Relaxed structures: ZnTa2O6

Films of ZnTa2O6 with (001) faces were cut to different thicknesses. Each has the bulk's composition, and bare surfaces. The in-plane lattice was held at the bulk's, and all atoms relaxed.

The (001) surface of ZnTa2O6 (C2), 5.8 Å film, relaxed in PBEsol (GPAW):
9
Lattice="5.3231 -0.0047 0 -1.3918 3.5935 0 0 0 18.0468" pbc="T T F"
O -0.454 1.888 6.139
Ta 0.119 0.057 6.767
O 2.541 3.032 7.507
O 1.156 0.463 8.156
Zn 2.02 1.977 9.023
O 3.679 1.44 9.891
O 0.925 2.407 10.54
Ta -0.604 1.844 11.28
O 3.909 3.578 11.908

The (001) surface of ZnTa2O6 (C2), 11.7 Å film, relaxed in PBEsol (GPAW):
18
Lattice="5.3231 -0.0047 0 -1.3918 3.5935 0 0 0 23.8796" pbc="T T F"
O -0.458 1.948 6.188
Ta 0.087 0.109 6.809
O 2.468 3.061 7.445
O 1.069 0.488 8.253
Zn 2.024 2.012 8.999
O 3.805 1.472 9.575
O 1.059 2.363 10.691
Ta -0.668 1.73 11.141
O 3.65 3.404 11.554
O 2.974 1.076 12.326
Ta 1.97 2.751 12.738
O 0.267 2.056 13.188
O 2.768 3.137 14.304
Zn -0.21 1.147 14.88
O 1.522 0.664 15.626
O 4.078 1.619 16.435
Ta 2.504 1.045 17.071
O 1.668 2.771 17.691

The (001) surface of ZnTa2O6 (C2), 17.5 Å film, relaxed in PBEsol (GPAW):
27
Lattice="5.3231 -0.0047 0 -1.3918 3.5935 0 0 0 29.7124" pbc="T T F"
O -0.461 1.967 6.19
Ta 0.082 0.128 6.811
O 2.462 3.08 7.443
O 1.062 0.506 8.257
Zn 2.017 2.034 8.999
O 3.797 1.491 9.575
O 1.054 2.378 10.692
Ta -0.674 1.747 11.141
O 3.635 3.419 11.556
O 2.969 1.092 12.334
Ta 1.964 2.769 12.746
O 0.252 2.081 13.171
O 2.768 3.139 14.32
Zn -0.194 1.15 14.856
O 1.6 0.62 15.392
O 4.172 1.533 16.541
Ta 2.444 0.888 16.966
O 1.438 2.566 17.379
O 0.77 0.243 18.157
Ta -0.242 1.914 18.572
O 3.379 1.213 19.02
O 0.558 2.303 20.137
Zn 2.899 0.309 20.713
O 3.242 3.417 21.455
O 1.865 0.783 22.269
Ta 0.29 0.209 22.902
O -0.547 1.934 23.522
